Relaxed structures: ScInGaAl

In ScInGaAl, every Ga atom was replaced by Cd, Sn or Au. Each began in the structure of ScInGaAl, and the atoms and the lattice relaxed within its symmetry.

ScInGaAl (Pmmm), relaxed in TM (VASP):
{"group": "Pmmm", "cell": {"a": 4.139, "b": 4.195, "c": 4.246}, "sites": [["Al", "1d", 0.5, 0, 0.5], ["Ga", "1f", 0.5, 0.5, 0], ["In", "1g", 0, 0.5, 0.5], ["Sc", "1a", 0, 0, 0]]}

ScInCdAl (Pmmm), relaxed in PBEsol (our DFT code):
{"group": "Pmmm", "cell": {"a": 4.236, "b": 4.303, "c": 4.328}, "sites": [["Al", "1f", 0.5, 0.5, 0], ["Cd", "1g", 0, 0.5, 0.5], ["In", "1d", 0.5, 0, 0.5], ["Sc", "1a", 0, 0, 0]]}

ScInCdAl (Pmmm), relaxed in TM (VASP):
{"group": "Pmmm", "cell": {"a": 4.245, "b": 4.296, "c": 4.343}, "sites": [["Al", "1f", 0.5, 0.5, 0], ["Cd", "1g", 0, 0.5, 0.5], ["In", "1d", 0.5, 0, 0.5], ["Sc", "1a", 0, 0, 0]]}

ScInCdAl (Pmmm), relaxed in HSE06 (our DFT code):
{"group": "Pmmm", "cell": {"a": 4.312, "b": 4.332, "c": 4.369}, "sites": [["Al", "1f", 0.5, 0.5, 0], ["Cd", "1g", 0, 0.5, 0.5], ["In", "1d", 0.5, 0, 0.5], ["Sc", "1a", 0, 0, 0]]}

ScInSnAl (Pmmm), relaxed in PBEsol (our DFT code):
{"group": "Pmmm", "cell": {"a": 4.22, "b": 4.272, "c": 4.628}, "sites": [["Al", "1g", 0, 0.5, 0.5], ["In", "1d", 0.5, 0, 0.5], ["Sc", "1a", 0, 0, 0], ["Sn", "1f", 0.5, 0.5, 0]]}

ScInSnAl (Pmmm), relaxed in TM (VASP):
{"group": "Pmmm", "cell": {"a": 4.246, "b": 4.256, "c": 4.589}, "sites": [["Al", "1g", 0, 0.5, 0.5], ["In", "1d", 0.5, 0, 0.5], ["Sc", "1a", 0, 0, 0], ["Sn", "1f", 0.5, 0.5, 0]]}

ScInSnAl (Pmmm), relaxed in HSE06 (our DFT code):
{"group": "Pmmm", "cell": {"a": 4.263, "b": 4.275, "c": 4.701}, "sites": [["Al", "1g", 0, 0.5, 0.5], ["In", "1d", 0.5, 0, 0.5], ["Sc", "1a", 0, 0, 0], ["Sn", "1f", 0.5, 0.5, 0]]}

ScInAuAl (Pmmm), unstable to distortion according to a learned potential, relaxed in PBEsol (our DFT code):
{"group": "Pmmm", "cell": {"a": 4.189, "b": 4.199, "c": 4.217}, "sites": [["Al", "1g", 0, 0.5, 0.5], ["Au", "1d", 0.5, 0, 0.5], ["In", "1f", 0.5, 0.5, 0], ["Sc", "1a", 0, 0, 0]]}

ScInAuAl (Pmmm), unstable to distortion according to a learned potential, relaxed in TM (VASP):
{"group": "Pmmm", "cell": {"a": 4.203, "b": 4.206, "c": 4.215}, "sites": [["Al", "1f", 0.5, 0.5, 0], ["Au", "1g", 0, 0.5, 0.5], ["In", "1d", 0.5, 0, 0.5], ["Sc", "1a", 0, 0, 0]]}

ScInAuAl (Pmmm), unstable to distortion according to a learned potential, relaxed in HSE06 (our DFT code):
{"group": "Pmmm", "cell": {"a": 4.237, "b": 4.239, "c": 4.248}, "sites": [["Al", "1g", 0, 0.5, 0.5], ["Au", "1d", 0.5, 0, 0.5], ["In", "1f", 0.5, 0.5, 0], ["Sc", "1a", 0, 0, 0]]}

ScInAuAl (Pmmm), held on the lattice of ScInGaAl, relaxed in r2SCAN (our DFT code):
{"group": "Pmmm", "cell": {"a": 4.172, "b": 4.212, "c": 4.283}, "sites": [["Al", "1d", 0.5, 0, 0.5], ["Au", "1f", 0.5, 0.5, 0], ["In", "1g", 0, 0.5, 0.5], ["Sc", "1a", 0, 0, 0]]}

ScInAuAl (Pmmm), held on the lattice of ScInGaAl, relaxed in PBEsol (our DFT code):
{"group": "Pmmm", "cell": {"a": 4.145, "b": 4.185, "c": 4.258}, "sites": [["Al", "1d", 0.5, 0, 0.5], ["Au", "1f", 0.5, 0.5, 0], ["In", "1g", 0, 0.5, 0.5], ["Sc", "1a", 0, 0, 0]]}

ScInAuAl (Pmmm), held on the lattice of ScInGaAl, relaxed in TM (VASP):
{"group": "Pmmm", "cell": {"a": 4.139, "b": 4.195, "c": 4.246}, "sites": [["Al", "1d", 0.5, 0, 0.5], ["Au", "1f", 0.5, 0.5, 0], ["In", "1g", 0, 0.5, 0.5], ["Sc", "1a", 0, 0, 0]]}

ScInAuAl (Pmmm), held on the lattice of ScInGaAl, relaxed in HSE06 (our DFT code):
{"group": "Pmmm", "cell": {"a": 4.166, "b": 4.221, "c": 4.312}, "sites": [["Al", "1d", 0.5, 0, 0.5], ["Au", "1f", 0.5, 0.5, 0], ["In", "1g", 0, 0.5, 0.5], ["Sc", "1a", 0, 0, 0]]}
